Crystal record: Y2SbTe (R-3m)

Y2SbTe was modelled from Y2PTe (R-3m) by replacing P by Sb.

The geometry is from r2SCAN (our DFT code, 500 eV cutoff) under symmetry constraints. Values from the hybrid HSE06 (our DFT code) follow a separate relaxation.

Computing times, on virtual CPUs of a shared AMD EPYC server
Method | k-points | One run
r2SCAN (our DFT code) | 12×12×12 | 62 s on 1 CPU
SCAN (VASP) | 12×12×12 | not given
r2SCAN-L (VASP) | 12×12×12 | not given
HSE06 (our DFT code) | 10×10×10 | 54 s on 12 CPUs
One run is the wall time to compute the 4-atom cell from scratch, at fixed geometry with those k-points, plus any analysis of its bands, orbitals and charges, which differs between methods.

The plasma energy is the unscreened one, from the bands' slopes on the Fermi surface, which was sampled on a fine grid of its own, and not on the k-mesh. It is not the plasmon's energy, which is shifted by transitions between bands. Among metals that have been measured, Drude fits to optical data mostly come within 10% of such values for simple and noble metals. They are up to about 40% lower for transition metals and their compounds, and lower still for strongly correlated ones. The mean over directions is a root mean square. The resistivity is only the part that phonons cause in a perfect, ordered crystal, by the Boltzmann equation with harmonic phonons and no thermal expansion. In tests, half of 74 compounds measured 1.1 to 2 times r2SCAN's value, or 1.2 to 2.1 times PBEsol's, in part from their defects. A quarter measured more, carbides often several times as much, and a few about a third less than was computed. The mean over directions is the inverse of the mean conductivity, and is near a polycrystal's value. HSE06 tends to make a metal's bands too wide and its moments too large, so a GGA is often nearer to measurement.

{"space_group": "R-3m (No. 166, hexagonal axes)", "abc_angstrom": [4.376, 4.376, 21.503], "angles": [90, 90, 120], "sites": [["Sb", "3a", 0, 0, 0], ["Y", "6c", 0, 0, 0.2543], ["Te", "3b", 0, 0, 0.5]]}

Property | r2SCAN | HSE06
Formation energy (eV/atom) | −1.532 | −1.520
Volume per atom (Å³) | 29.71 | 29.35
Resistivity from phonons at 300 K (mean over directions), in μΩ cm | 22.4 | n/a
Drude plasma energy (mean over directions), in eV | 4.41 | n/a

It has no band gap in r2SCAN, and the states at the Fermi level are mainly Y d. It has none in HSE06 either.

At 0 K, r2SCAN finds no imaginary vibration in a supercell of 256 atoms.